Rb2PbGe2Se4 (C2/m)

Rb2PbGe2Se4 was modelled from Rb2BaSn2Se4 (C2/m) by replacing Ba by Pb, then replacing Sn by Ge.

Method
Structure relaxed by HSE06 in the program VASP. Also run on that structure: rMS-RPBEl (VASP). Relaxed separately: r2SCAN (VASP) and the machine-learned potential PET-OMat-S.

Computing times, on virtual CPUs of a shared AMD EPYC server
Method | k-points | One run
HSE06 (VASP) | 4×2×4 | 15 min on 16 CPUs
r2SCAN (VASP) | 7×4×7 | 4.7 min on 8 CPUs
mBJ (VASP) | 7×4×7 | 7.4 min on 4 CPUs
rMS-RPBEl (VASP) | 7×4×7 | 6.5 min on 4 CPUs
PET-OMat-S | n/a | under 1 s on 1 CPU
One run is the wall time to compute the 9-atom cell from scratch, at fixed geometry with those k-points, plus any analysis of its bands, orbitals and charges, which differs between methods. Semilocal runs correct the energies, forces and stresses of HSE06 (VASP) for a coarse k-mesh, and a single run's time leaves them out.

Spin-orbit coupling is left out of the properties listed below, though the crystal holds Pb. rMS-RPBEl is a regularised meta-GGA “made simple”, meant for molecules on metals. rMS-RPBEl typically makes a semiconductor's gap 0.8 eV too narrow. The HSE06 k-mesh is coarse, which can put its gap about 0.05 eV off.

Properties
Property | Method and value
Band gap (eV) | HSE06 gives 1.23, r2SCAN gives 0.98, rMS-RPBEl gives 0.88
Formation energy (eV/atom) | HSE06 gives −0.688, r2SCAN gives −0.751, PET-OMat-S gives −0.656
Volume per atom (Å³) | HSE06 gives 30.37, r2SCAN gives 30.01, PET-OMat-S gives 31.41
Bulk modulus (GPa) | PET-OMat-S gives 20
Harmonic-mean electron mass (m_e) | r2SCAN gives 0.321

In HSE06 the gap is indirect.

Stability
At 0 K, PET-OMat-S finds no imaginary vibration in a supercell of 72 atoms.

Structure
The crystal is monoclinic (C2/m). Its primitive cell in extended XYZ format, in Å:
9
Lattice="0 4.0361 0 -3.9552 0 7.8065 8.7366 -2.0181 -0.1218" pbc="T T T"
Se 2.436 0 1.792
Se 2.345 2.018 5.893
Se 7.01 0 1.452
Se -2.229 2.018 6.233
Rb -0.034 0 4.181
Rb 4.815 2.018 3.504
Ge 1.471 0 7.369
Ge 3.31 2.018 0.315
Pb 0 0 0

Pb has 6 Se at 3.02 to 3.09 Å.